TiSnSSe3 (P3m1)

The starting structure is that of SnSe2 (P-3m1), with 1/4 of the Se replaced by S and 1/2 of the Sn replaced by Ti in one ordered arrangement.

PBE+D3(BJ): plane-wave DFT (VASP), gave the structure
SevenNet-l3i5+D3(BJ): machine-learned potential, relaxed for itself
r2SCAN+rVV10: meta-GGA DFT (VASP), at the PBE+D3(BJ) geometry

Computing times, on virtual CPUs of a shared server
Method | k-points | One run
PBE+D3(BJ) (VASP) | 12×12×3 | 5.8 min on 1 CPU
r2SCAN+rVV10 (VASP) | 12×12×3 | 8.7 min on 2 CPUs
SevenNet-l3i5+D3(BJ) | n/a | under 1 s on 1 CPU
One run is the wall time to compute the 6-atom cell from scratch, at fixed geometry with those k-points, plus any analysis of its bands, orbitals and charges, which differs between methods.

The formation energy's elemental references include the S8 molecule.

The crystal is trigonal (P3m1). Its primitive cell in fractional coordinates:
a, b, c = 3.652, 3.652, 11.77 Å; α, β, γ = 90°, 90°, 120°
S 0.6667 0.3333 0.1161
Ti 0 0 0.0104
Se 0.6667 0.3333 0.6387
Se 0.3333 0.6667 0.8795
Se 0.3333 0.6667 0.3574
Sn 0 0 0.4979

Ti has 3 S at 2.45 and 3 Se at 2.61 Å; Sn has 6 Se at 2.68 Å.

At 0 K, SevenNet-l3i5+D3(BJ) finds no imaginary vibration in a supercell of 24 atoms.

Band gap (eV): PBE+D3(BJ) gives 0.00, r2SCAN+rVV10 gives 0.22
Formation energy (eV/atom): PBE+D3(BJ) gives −0.758, SevenNet-l3i5+D3(BJ) gives −0.777
Volume per atom (Å³): PBE+D3(BJ) gives 22.65, SevenNet-l3i5+D3(BJ) gives 22.55
Bulk modulus (GPa): SevenNet-l3i5+D3(BJ) gives 37

It has no band gap in PBE+D3(BJ).